Relaxed structures: WMo3Te8

Biaxial strain was applied to WMo3Te8 in the (0001) plane. Positive strain is tensile. The atoms and the rest of the lattice relaxed, so that the only stress is the imposed one.

WMo3Te8 (P-6m2), -2.4% biaxial strain in the (0001) plane, relaxed in rev-vdW-DF2 (VASP):
{"group": "P-6m2", "cell": {"a": 3.45, "c": 28.507}, "sites": [["Mo", "1e", "2/3", "1/3", 0], ["Mo", "2h", "1/3", "2/3", 0.2498], ["Te", "2h", "1/3", "2/3", 0.0648], ["Te", "2h", "1/3", "2/3", 0.4348], ["Te", "2i", "2/3", "1/3", 0.185], ["Te", "2i", "2/3", "1/3", 0.3147], ["W", "1f", "2/3", "1/3", 0.5]]}

WMo3Te8 (P-6m2), -1.2% biaxial strain in the (0001) plane, relaxed in rev-vdW-DF2 (VASP):
{"group": "P-6m2", "cell": {"a": 3.492, "c": 28.325}, "sites": [["Mo", "1e", "2/3", "1/3", 0], ["Mo", "2h", "1/3", "2/3", 0.2498], ["Te", "2h", "1/3", "2/3", 0.0647], ["Te", "2h", "1/3", "2/3", 0.435], ["Te", "2i", "2/3", "1/3", 0.1851], ["Te", "2i", "2/3", "1/3", 0.3145], ["W", "1f", "2/3", "1/3", 0.5]]}

WMo3Te8 (P-6m2), +1.2% biaxial strain in the (0001) plane, relaxed in rev-vdW-DF2 (VASP):
{"group": "P-6m2", "cell": {"a": 3.577, "c": 27.976}, "sites": [["Mo", "1e", "2/3", "1/3", 0], ["Mo", "2h", "1/3", "2/3", 0.2498], ["Te", "2h", "1/3", "2/3", 0.0643], ["Te", "2h", "1/3", "2/3", 0.4354], ["Te", "2i", "2/3", "1/3", 0.1854], ["Te", "2i", "2/3", "1/3", 0.3141], ["W", "1f", "2/3", "1/3", 0.5]]}

WMo3Te8 (P-6m2), +2.4% biaxial strain in the (0001) plane, relaxed in rev-vdW-DF2 (VASP):
{"group": "P-6m2", "cell": {"a": 3.619, "c": 27.798}, "sites": [["Mo", "1e", "2/3", "1/3", 0], ["Mo", "2h", "1/3", "2/3", 0.2498], ["Te", "2h", "1/3", "2/3", 0.0642], ["Te", "2h", "1/3", "2/3", 0.4356], ["Te", "2i", "2/3", "1/3", 0.1856], ["Te", "2i", "2/3", "1/3", 0.314], ["W", "1f", "2/3", "1/3", 0.5]]}

WMo3Te8 (P-6m2), +2.4% biaxial strain in the (0001) plane, other dimensions held, relaxed in rev-vdW-DF2 (VASP):
{"group": "P-6m2", "cell": {"a": 3.619, "c": 28.153}, "sites": [["Mo", "1e", "2/3", "1/3", 0], ["Mo", "2h", "1/3", "2/3", 0.2497], ["Te", "2h", "1/3", "2/3", 0.0635], ["Te", "2h", "1/3", "2/3", 0.4363], ["Te", "2i", "2/3", "1/3", 0.1862], ["Te", "2i", "2/3", "1/3", 0.3131], ["W", "1f", "2/3", "1/3", 0.5]]}
